Crystal record: LiGeAs (R-3m)

LiGeAs was derived from LiSnAs (R-3m) by replacing Sn by Ge.

Structure relaxed by r2SCAN+rVV10 in our DFT code. Also run on that structure: the hybrid HSE06 (our DFT code) and Hartree-Fock (VASP). Relaxed separately: rVV10 (our DFT code).

Computing times, on virtual CPUs of a shared AMD EPYC server
Method | k-points | One run
r2SCAN+rVV10 (our DFT code) | 11×11×11 | 75 s on 1 CPU
rVV10 (our DFT code) | 11×11×11 | 66 s on 1 CPU
LAK (VASP) | 11×11×11 | not given
HSE06 (our DFT code) | 10×10×10 | 42 s on 12 CPUs
Hartree-Fock (VASP) | 6×6×6 | not given
One run is the wall time to compute the 6-atom cell from scratch, at fixed geometry with those k-points, plus any analysis of its bands, orbitals and charges, which differs between methods.

Hartree-Fock is exact exchange with no correlation, and so no screening. Hartree-Fock typically makes a semiconductor's gap 5.9 eV too wide.

data_LiGeAs
_symmetry_space_group_name_H-M 'R-3m'
_symmetry_Int_Tables_number 166
_cell_length_a 3.973
_cell_length_b 3.973
_cell_length_c 24.58
_cell_angle_alpha 90
_cell_angle_beta 90
_cell_angle_gamma 120
loop_
_atom_site_label
_atom_site_fract_x
_atom_site_fract_y
_atom_site_fract_z
Li1 0 0 0.1992
As1 0 0 0.0896
Ge1 0 0 0.372

Property | Method and value
Band gap (eV) | r2SCAN+rVV10 gives 0.06, HSE06 gives 0.15, rVV10 gives 0.00, Hartree-Fock gives 3.67
Formation energy (eV/atom) | r2SCAN+rVV10 gives −0.289, rVV10 gives −0.278
Volume per atom (Å³) | r2SCAN+rVV10 gives 18.67, rVV10 gives 20.20
Bulk modulus (GPa) | rVV10 gives 39
Shear modulus (GPa) | rVV10 gives 26
Highest TO phonon at Γ (cm⁻¹) | r2SCAN+rVV10 gives 359, rVV10 gives 330

The r2SCAN+rVV10 gap is so narrow that the bands may be crossed or inverted.

At 0 K, r2SCAN+rVV10 finds no imaginary vibration at the zone centre.